Tetragonal K2La2Hf3O10 from first principles

K2La2Hf3O10 was built from K2La2Ti3O10 (I4/mmm) by replacing Ti by Hf.

We optimised the atoms and lattice with plane-wave PBE in VASP, keeping the symmetry. For comparison we relaxed it with the machine-learned potential CHGNet 0.3.0.

Computing times, on virtual CPUs of a shared server
Method | k-points | One run
PBE (VASP) | 9×9×9 | 3.6 min on 12 CPUs
CHGNet 0.3.0 | n/a | under 1 s on 1 CPU
One run is the wall time to compute the 17-atom cell from scratch, at fixed geometry with those k-points, plus any analysis of its bands, orbitals and charges, which differs between methods.

A machine-learned potential finds that this structure, once disturbed, distorts and gains at least 32 meV per atom.

data_K2La2Hf3O10
_symmetry_space_group_name_H-M 'I4/mmm'
_symmetry_Int_Tables_number 139
_cell_length_a 4.069
_cell_length_b 4.069
_cell_length_c 31.321
_cell_angle_alpha 90
_cell_angle_beta 90
_cell_angle_gamma 90
loop_
_atom_site_label
_atom_site_fract_x
_atom_site_fract_y
_atom_site_fract_z
O1 0 0 0.2002
O2 0 0.5 0.1234
O3 0 0 0.0655
O4 0 0.5 0
K1 0 0 0.287
Hf1 0 0 0.1389
Hf2 0 0 0
La1 0 0 0.4273

K has 5 O at 2.72 to 2.91 Å; Hf has 6 O at 1.92 to 2.30 Å.

At 0 K, CHGNet 0.3.0 finds it unstable, with imaginary vibration at the zone centre (down to 94i cm⁻¹).

Property | Method and value
Band gap (eV) | PBE gives 3.40
Formation energy (eV/atom) | PBE gives −3.190
Volume per atom (Å³) | PBE gives 15.26, CHGNet 0.3.0 gives 15.26
Harmonic-mean electron mass (m_e) | PBE gives 1.563

In PBE the gap is nearly direct; the valence edge is mainly O p; the conduction edge is mainly La f and Hf d. mBJ in the program VASP has no result, as it failed a test of convergence.